Relaxed structures: CuMnSeTe

One point defect at a time was put into CuMnSeTe: Cu-on-Mn antisite; Se vacancy; Se-on-Te antisite. The perfect cell has 32 atoms. Its lattice was held, and the atoms relaxed.

A neutral Cu-on-Mn antisite in CuMnSeTe (Cm), 32-atom cell, spin-polarized, relaxed in PBEsol:
32
Lattice="-4.0734 7.0553 0 -6.0459 1.2129 6.6207 8.0551 4.6506 6.6511" pbc="T T T"
Te -0.026 2.344 0.896
Te -2.056 5.861 0.896
Cu -6.077 5.899 3.426
Mn -0.052 2.339 3.534
Mn -2.074 5.84 3.534
Mn 2 5.858 3.507
Mn -3.98 2.406 3.575
Mn -0.056 9.375 3.55
Se -4.138 4.747 4.193
Se -0.019 4.692 4.239
Se -6.105 8.153 4.193
Se -2.086 8.203 4.225
Se 4.014 4.673 4.256
Se 1.98 8.195 4.256
Cu -4.03 4.705 6.553
Cu 0.007 4.707 6.616
Cu 4.048 4.682 6.631
Cu -2.038 8.231 6.603
Cu 2.006 8.219 6.631
Cu -6.087 8.268 6.553
Te -2.03 3.531 7.532
Te -4.085 7.049 7.495
Te -0.03 7.046 7.558
Te 4.011 7.019 7.581
Te 1.976 10.548 7.571
Te -2.06 10.562 7.558
Mn -0.02 7.076 10.187
Mn -2.029 10.555 10.187
Se 2.012 5.865 10.854
Se 0.029 9.424 10.851
Cu 2.018 5.869 13.232
Cu -0.029 9.39 13.21

A neutral Se vacancy in CuMnSeTe (Cm), 32-atom cell, spin-polarized, relaxed in PBEsol:
31
Lattice="-4.0734 7.0553 0 -6.0459 1.2129 6.6207 8.0551 4.6506 6.6511" pbc="T T T"
Mn -0.104 2.333 3.433
Mn -3.986 2.402 3.429
Mn -2.105 5.799 3.433
Mn 2.009 5.864 3.566
Mn 0.007 9.411 3.603
Se -4.222 4.752 4.183
Se -6.142 8.078 4.183
Se -2.078 8.207 4.191
Se -0.032 4.685 4.324
Cu -4.052 4.686 6.574
Cu 4.034 4.671 6.603
Cu -2.018 8.242 6.603
Cu 1.989 8.213 6.603
Cu -6.114 8.258 6.574
Cu 3.896 11.656 6.639
Cu 0.102 4.763 6.758
Te -6.243 3.613 7.334
Te -8.139 6.898 7.334
Te 4.144 7.096 7.366
Te -4.085 7.048 7.521
Te -2.006 3.545 7.553
Te -0.007 7.139 7.73
Te -1.968 10.535 7.73
Te 1.884 10.495 7.713
Mn 1.413 10.223 10.422
Mn 0.11 7.523 10.48
Mn -1.576 10.444 10.48
Se -1.91 5.983 10.841
Se -3.921 9.465 10.841
Se 2.04 5.881 10.853
Cu -0.041 9.383 12.43

A neutral Se-on-Te antisite in CuMnSeTe (Cm), 32-atom cell, spin-polarized, relaxed in PBEsol:
32
Lattice="-4.0734 7.0553 0 -6.0459 1.2129 6.6207 8.0551 4.6506 6.6511" pbc="T T T"
Te -0.003 2.35 0.884
Te -2.062 5.865 0.895
Mn -4.051 2.362 3.502
Mn 0.014 2.36 3.52
Mn -6.09 5.894 3.502
Mn -2.02 5.889 3.531
Mn 1.988 5.855 3.541
Mn -0.045 9.377 3.541
Se -4.054 4.714 4.21
Se 4.039 4.684 4.202
Se -6.093 8.241 4.216
Se -0.02 4.691 4.295
Se -2.057 8.22 4.295
Se 1.963 8.189 4.294
Cu -4.008 4.741 6.59
Cu 4.016 4.67 6.579
Cu -6.068 8.255 6.596
Cu 0.015 4.821 6.691
Cu 1.872 8.136 6.695
Cu -1.927 8.185 6.691
Te -2.007 3.537 7.531
Se -0.048 7.028 7.496
Te 3.979 7.01 7.523
Te -4.051 7.076 7.531
Te 1.951 10.524 7.523
Te -2.08 10.558 7.542
Mn -0.008 7.05 9.937
Mn -2.06 10.57 10.173
Se 1.966 5.871 10.851
Se -0.042 9.35 10.851
Cu 2.011 5.869 13.23
Cu -0.022 9.39 13.23
